Relaxed structures: HfN

In HfN, a fraction x of the N atoms was replaced by C. Every composition used one cell of 6 atoms with 3 of these sites, and the atoms and the lattice relaxed.

HfN (Immm), relaxed in PBEsol (VASP):
{"group": "Immm", "cell": {"a": 3.175, "b": 3.176, "c": 4.488}, "sites": [["Hf", "2a", 0, 0, 0], ["N", "2c", 0, 0, 0.5]]}

HfC (started in Immm), relaxed in PBEsol (VASP):
{"group": "Fm-3m", "cell": {"a": 4.605}, "sites": [["C", "4b", 0, 0, 0.5], ["Hf", "4a", 0, 0, 0]]}
